Relaxed structures: TaV2

In TaV2, one Ta atom in 8 was replaced by Sc, Mn or Nb. All runs used one cell of 24 atoms, in which the atoms and the lattice relaxed.

TaV2 (Fd-3m), relaxed in optPBE-vdW (VASP):
{"group": "Fd-3m", "origin": 2, "cell": {"a": 7.137}, "sites": [["Ta", "8b", 0.125, 0.125, 0.625], ["V", "16c", 0, 0, 0]]}

TaV2 (Fd-3m), relaxed in r2SCAN+rVV10 (our DFT code):
{"group": "Fd-3m", "origin": 2, "cell": {"a": 7.083}, "sites": [["Ta", "8b", 0.125, 0.125, 0.625], ["V", "16c", 0, 0, 0]]}

TaV2 (Fd-3m), relaxed in HSE12 (our DFT code):
{"group": "Fd-3m", "origin": 2, "cell": {"a": 7.066}, "sites": [["Ta", "8b", 0.125, 0.125, 0.625], ["V", "16c", 0, 0, 0]]}

Sc substituting for Ta in TaV2 (Fd-3m), 1 in 8, relaxed in r2SCAN (our DFT code):
{"group": "P-43m", "cell": {"a": 7.131}, "sites": [["Sc", "1a", 0, 0, 0], ["Ta", "3c", 0, 0.5, 0.5], ["Ta", "4e", 0.2535, 0.2535, 0.7465], ["V", "4e", 0.375, 0.375, 0.375], ["V", "12i", 0.1278, 0.1278, 0.3803]]}

Sc substituting for Ta in TaV2 (Fd-3m), 1 in 8, relaxed in PBEsol (our DFT code):
{"group": "P-43m", "cell": {"a": 7.074}, "sites": [["Sc", "1a", 0, 0, 0], ["Ta", "3c", 0, 0.5, 0.5], ["Ta", "4e", 0.2529, 0.2529, 0.7471], ["V", "4e", 0.3749, 0.3749, 0.3749], ["V", "12i", 0.1269, 0.1269, 0.3787]]}

Sc substituting for Ta in TaV2 (Fd-3m), 1 in 8, relaxed in optPBE-vdW (VASP):
{"group": "P-43m", "cell": {"a": 7.162}, "sites": [["Sc", "1a", 0, 0, 0], ["Ta", "3c", 0, 0.5, 0.5], ["Ta", "4e", 0.253, 0.253, 0.747], ["V", "4e", 0.3749, 0.3749, 0.3749], ["V", "12i", 0.1269, 0.1269, 0.3787]]}

Sc substituting for Ta in TaV2 (Fd-3m), 1 in 8, relaxed in r2SCAN+rVV10 (our DFT code):
{"group": "P-43m", "cell": {"a": 7.112}, "sites": [["Sc", "1a", 0, 0, 0], ["Ta", "3c", 0, 0.5, 0.5], ["Ta", "4e", 0.2534, 0.2534, 0.7466], ["V", "4e", 0.375, 0.375, 0.375], ["V", "12i", 0.1277, 0.1277, 0.38]]}

Sc substituting for Ta in TaV2 (Fd-3m), 1 in 8, relaxed in HSE12 (our DFT code):
{"group": "P-43m", "cell": {"a": 7.123}, "sites": [["Sc", "1a", 0, 0, 0], ["Ta", "3c", 0, 0.5, 0.5], ["Ta", "4e", 0.2556, 0.2556, 0.7444], ["V", "4e", 0.374, 0.374, 0.374], ["V", "12i", 0.1322, 0.1322, 0.3863]]}

Sc substituting for Ta in TaV2 (Fd-3m), 1 in 8, relaxed in HSE06 (our DFT code):
{"group": "P-43m", "cell": {"a": 7.125}, "sites": [["Sc", "1a", 0, 0, 0], ["Ta", "3c", 0, 0.5, 0.5], ["Ta", "4e", 0.2556, 0.2556, 0.7444], ["V", "4e", 0.3746, 0.3746, 0.3746], ["V", "12i", 0.1315, 0.1315, 0.3846]]}

Mn substituting for Ta in TaV2 (Fd-3m), 1 in 8, spin-polarized, relaxed in r2SCAN (our DFT code):
{"group": "P-43m", "cell": {"a": 7.083}, "sites": [["Mn", "1a", 0, 0, 0], ["Ta", "3c", 0, 0.5, 0.5], ["Ta", "4e", 0.2507, 0.2507, 0.7493], ["V", "4e", 0.3747, 0.3747, 0.3747], ["V", "12i", 0.1243, 0.1243, 0.3746]]}

Mn substituting for Ta in TaV2 (Fd-3m), 1 in 8, spin-polarized, relaxed in PBEsol (our DFT code):
{"group": "P-43m", "cell": {"a": 7.014}, "sites": [["Mn", "1a", 0, 0, 0], ["Ta", "3c", 0, 0.5, 0.5], ["Ta", "4e", 0.2492, 0.2492, 0.7508], ["V", "4e", 0.3744, 0.3744, 0.3744], ["V", "12i", 0.1232, 0.1232, 0.3723]]}

Mn substituting for Ta in TaV2 (Fd-3m), 1 in 8, spin-polarized, relaxed in optPBE-vdW (VASP):
{"group": "P-43m", "cell": {"a": 7.104}, "sites": [["Mn", "1a", 0, 0, 0], ["Ta", "3c", 0, 0.5, 0.5], ["Ta", "4e", 0.2497, 0.2497, 0.7503], ["V", "4e", 0.3745, 0.3745, 0.3745], ["V", "12i", 0.1234, 0.1234, 0.3728]]}

Mn substituting for Ta in TaV2 (Fd-3m), 1 in 8, spin-polarized, relaxed in r2SCAN+rVV10 (our DFT code):
{"group": "P-43m", "cell": {"a": 7.063}, "sites": [["Mn", "1a", 0, 0, 0], ["Ta", "3c", 0, 0.5, 0.5], ["Ta", "4e", 0.2507, 0.2507, 0.7493], ["V", "4e", 0.3746, 0.3746, 0.3746], ["V", "12i", 0.1241, 0.1241, 0.3744]]}

Nb substituting for Ta in TaV2 (Fd-3m), 1 in 8, relaxed in r2SCAN (our DFT code):
{"group": "P-43m", "cell": {"a": 7.105}, "sites": [["Nb", "1a", 0, 0, 0], ["Ta", "3c", 0, 0.5, 0.5], ["Ta", "4e", 0.2505, 0.2505, 0.7495], ["V", "4e", 0.375, 0.375, 0.375], ["V", "12i", 0.1255, 0.1255, 0.3762]]}

Nb substituting for Ta in TaV2 (Fd-3m), 1 in 8, relaxed in PBEsol (our DFT code):
{"group": "P-43m", "cell": {"a": 7.053}, "sites": [["Nb", "1a", 0, 0, 0], ["Ta", "3c", 0, 0.5, 0.5], ["Ta", "4e", 0.2504, 0.2504, 0.7496], ["V", "4e", 0.3749, 0.3749, 0.3749], ["V", "12i", 0.1254, 0.1254, 0.3759]]}

Nb substituting for Ta in TaV2 (Fd-3m), 1 in 8, relaxed in optPBE-vdW (VASP):
{"group": "P-43m", "cell": {"a": 7.139}, "sites": [["Nb", "1a", 0, 0, 0], ["Ta", "3c", 0, 0.5, 0.5], ["Ta", "4e", 0.2504, 0.2504, 0.7496], ["V", "4e", 0.3749, 0.3749, 0.3749], ["V", "12i", 0.1254, 0.1254, 0.376]]}

Nb substituting for Ta in TaV2 (Fd-3m), 1 in 8, relaxed in r2SCAN+rVV10 (our DFT code):
{"group": "P-43m", "cell": {"a": 7.086}, "sites": [["Nb", "1a", 0, 0, 0], ["Ta", "3c", 0, 0.5, 0.5], ["Ta", "4e", 0.2505, 0.2505, 0.7495], ["V", "4e", 0.375, 0.375, 0.375], ["V", "12i", 0.1255, 0.1255, 0.3762]]}

Nb substituting for Ta in TaV2 (Fd-3m), 1 in 8, relaxed in HSE12 (our DFT code):
{"group": "P-43m", "cell": {"a": 7.067}, "sites": [["Nb", "1a", 0, 0, 0], ["Ta", "3c", 0, 0.5, 0.5], ["Ta", "4e", 0.2503, 0.2503, 0.7497], ["V", "4e", 0.375, 0.375, 0.375], ["V", "12i", 0.1258, 0.1258, 0.3765]]}

Nb substituting for Ta in TaV2 (Fd-3m), 1 in 8, relaxed in HSE06 (our DFT code):
{"group": "P-43m", "cell": {"a": 7.077}, "sites": [["Nb", "1a", 0, 0, 0], ["Ta", "3c", 0, 0.5, 0.5], ["Ta", "4e", 0.2504, 0.2504, 0.7496], ["V", "4e", 0.375, 0.375, 0.375], ["V", "12i", 0.1256, 0.1256, 0.3763]]}
